Relaxed structures: Cd2HgS3

In Cd2HgS3, every Hg atom was replaced by Mg or Zn. Each began in the structure of Cd2HgS3, and the atoms and the lattice relaxed within its symmetry.

Cd2HgS3 (Cc), relaxed in PBEsol (VASP):
{"group": "Cc", "cell": {"a": 7.165, "b": 12.408, "c": 7.171, "beta": 109.51}, "sites": [["Cd", "4a", 0.0002, 0.2502, 0.5], ["Cd", "4a", 0.4991, 0.0831, 0.4999], ["Hg", "4a", 0, 0.0841, 0.9999], ["S", "4a", 0.3735, 0.4158, 0.123], ["S", "4a", 0.3742, 0.2485, 0.6263], ["S", "4a", 0.3774, 0.0834, 0.1262]]}

Cd2MgS3 (Cc), relaxed in PBEsol (VASP):
{"group": "Cc", "cell": {"a": 7.063, "b": 12.23, "c": 7.074, "beta": 109.54}, "sites": [["Cd", "4a", 0.0008, 0.4168, 0.0003], ["Cd", "4a", 0.4995, 0.2522, 0.0007], ["Mg", "4a", 0.4991, 0.4177, 0.4989], ["S", "4a", 0.3662, 0.0842, 0.1214], ["S", "4a", 0.3784, 0.2546, 0.6221], ["S", "4a", 0.3803, 0.4217, 0.132]]}

Cd2MgS3 (Cc), relaxed in r2SCAN (VASP):
{"group": "Cc", "cell": {"a": 7.105, "b": 12.31, "c": 7.109, "beta": 109.48}, "sites": [["Cd", "4a", 0.0006, 0.2475, 0.4993], ["Cd", "4a", 0.499, 0.0835, 0.4996], ["Mg", "4a", 0.0007, 0.0818, 0.0009], ["S", "4a", 0.1184, 0.0773, 0.3662], ["S", "4a", 0.121, 0.244, 0.879], ["S", "4a", 0.1358, 0.4158, 0.3796]]}

Cd2ZnS3 (Cc), relaxed in PBEsol (VASP):
{"group": "Cc", "cell": {"a": 6.935, "b": 12.066, "c": 6.912, "beta": 109.1}, "sites": [["Cd", "4a", 0.0012, 0.245, 0.4995], ["Cd", "4a", 0.4987, 0.0845, 0.4995], ["S", "4a", 0.1133, 0.0728, 0.3575], ["S", "4a", 0.1185, 0.2379, 0.8844], ["S", "4a", 0.1447, 0.4154, 0.3849], ["Zn", "4a", 0.4992, 0.4208, 0.4988]]}

Cd2ZnS3 (Cc), relaxed in r2SCAN (VASP):
{"group": "Cc", "cell": {"a": 6.987, "b": 12.162, "c": 6.96, "beta": 109.04}, "sites": [["Cd", "4a", 0.0012, 0.2447, 0.4996], ["Cd", "4a", 0.4985, 0.0845, 0.4998], ["S", "4a", 0.113, 0.0724, 0.3567], ["S", "4a", 0.1184, 0.2376, 0.8849], ["S", "4a", 0.1454, 0.4153, 0.3855], ["Zn", "4a", 0.4991, 0.4209, 0.4981]]}
